Relaxed structures: LiNbS2

A uniaxial stress strained LiNbS2 along [0001]. Positive strain is tensile. The atoms and the rest of the lattice relaxed, so that the only stress is the imposed one.

LiNbS2 (P63/mmc), relaxed in PBEsol (GPAW):
{"group": "P6_3/mmc", "cell": {"a": 3.33, "c": 12.853}, "sites": [["Li", "2a", 0, 0, 0], ["Nb", "2b", 0, 0, 0.25], ["S", "4f", "1/3", "2/3", 0.1285]]}

LiNbS2 (P63/mmc), -0.5% uniaxial strain along [0001], relaxed in PBEsol (GPAW):
{"group": "P6_3/mmc", "cell": {"a": 3.333, "c": 12.789}, "sites": [["Li", "2a", 0, 0, 0], ["Nb", "2b", 0, 0, 0.25], ["S", "4f", "1/3", "2/3", 0.1281]]}

LiNbS2 (P63/mmc), -1% uniaxial strain along [0001], relaxed in PBEsol (GPAW):
{"group": "P6_3/mmc", "cell": {"a": 3.335, "c": 12.724}, "sites": [["Li", "2a", 0, 0, 0], ["Nb", "2b", 0, 0, 0.25], ["S", "4f", "1/3", "2/3", 0.1277]]}

LiNbS2 (P63/mmc), -1.5% uniaxial strain along [0001], relaxed in PBEsol (GPAW):
{"group": "P6_3/mmc", "cell": {"a": 3.338, "c": 12.66}, "sites": [["Li", "2a", 0, 0, 0], ["Nb", "2b", 0, 0, 0.25], ["S", "4f", "1/3", "2/3", 0.1273]]}

LiNbS2 (P63/mmc), -1.5% uniaxial strain along [0001], other dimensions held, relaxed in PBEsol (GPAW):
{"group": "P6_3/mmc", "cell": {"a": 3.33, "c": 12.66}, "sites": [["Li", "2a", 0, 0, 0], ["Nb", "2b", 0, 0, 0.25], ["S", "4f", "1/3", "2/3", 0.1271]]}
